Relaxed structures: TiMo3

In TiMo3, every Mo atom was replaced by Ta or W. Each began in the structure of TiMo3, and the atoms and the lattice relaxed within its symmetry.

TiMo3 (R-3m), relaxed in PBE (SIESTA):
{"group": "R-3m", "cell": {"a": 8.873, "c": 2.791}, "sites": [["Mo", "9e", 0, 0.5, 0], ["Ti", "3a", 0, 0, 0]]}

TiTa3 (R-3m), relaxed in PBEsol (VASP):
{"group": "R-3m", "cell": {"a": 9.233, "c": 2.82}, "sites": [["Ta", "9e", 0, 0.5, 0], ["Ti", "3a", 0, 0, 0]]}

TiW3 (R-3m), relaxed in PBEsol (VASP):
{"group": "R-3m", "cell": {"a": 8.863, "c": 2.747}, "sites": [["Ti", "3a", 0, 0, 0], ["W", "9e", 0, 0.5, 0]]}

TiW3 (R-3m), relaxed in PBE (SIESTA):
{"group": "R-3m", "cell": {"a": 8.971, "c": 2.78}, "sites": [["Ti", "3a", 0, 0, 0], ["W", "9e", 0, 0.5, 0]]}

TiTa3 (R-3m), held on the lattice of TiMo3, relaxed in PBEsol (VASP):
{"group": "R-3m", "cell": {"a": 8.763, "c": 2.757}, "sites": [["Ta", "9e", 0, 0.5, 0], ["Ti", "3a", 0, 0, 0]]}
